Relaxed structures: MoTe2

The amount of In in MoTe2 was varied, by putting it in place of one Mo atom (site 1 of 2) in cells of 24 and 12 atoms. In each cell the atoms and the lattice relaxed.

In substituting for Mo (site 1 of 2) in MoTe2 (P21/m), 12.5% In, relaxed in PBE+D3(BJ) (VASP):
24
Lattice="-0.0084 -7.0501 0.0076 6.3758 -3.5174 -0.0712 -1.1087 3.5092 13.2637" pbc="T T T"
Mo 1.189 -6.167 0.102
Mo 1.197 -2.64 0.108
Te 3.704 -6.166 1.366
Te 3.716 -2.636 1.36
Te 0.512 -0.869 2.031
Te 0.565 -4.403 2.059
Te 2.929 -0.939 4.483
Te 3.534 -4.41 4.552
Te -0.359 -2.598 5.036
Te -0.177 0.908 5.15
Mo 3.723 -6.476 6.557
In 1.494 -4.256 6.634
Mo 3.799 -2.397 6.559
Mo 1.311 -1.018 6.617
Te 5.174 -4.46 7.914
Te 5.306 -7.927 8.135
Te 2.045 0.684 8.63
Te 2.205 -2.446 8.789
Te 4.786 -6.177 11.159
Te 4.819 -2.664 11.158
Te 1.631 -4.422 11.847
Te 1.634 -0.895 11.865
Mo 4.158 -4.412 13.119
Mo 4.149 -0.898 13.092

In substituting for Mo (site 1 of 2) in MoTe2 (P21/m), 25% In, relaxed in PBE+D3(BJ) (VASP):
12
Lattice="0 -3.4868 0 -6.3566 0 -0.1601 0.6122 0 -13.6347" pbc="T T T"
Mo -4.233 -2.615 -13.634
Te -1.778 -2.615 -12.27
Te -4.937 -0.872 -11.699
Te -2.371 -0.872 -9.151
Te 0.183 -2.615 -8.536
Mo -2.167 -2.615 -6.989
In -4.494 -0.872 -6.818
Te -0.735 -0.872 -5.395
Te -3.508 -2.615 -4.506
Te -0.078 -2.615 -2.052
Te -3.223 -0.872 -1.455
Mo -0.769 -0.872 -0.102
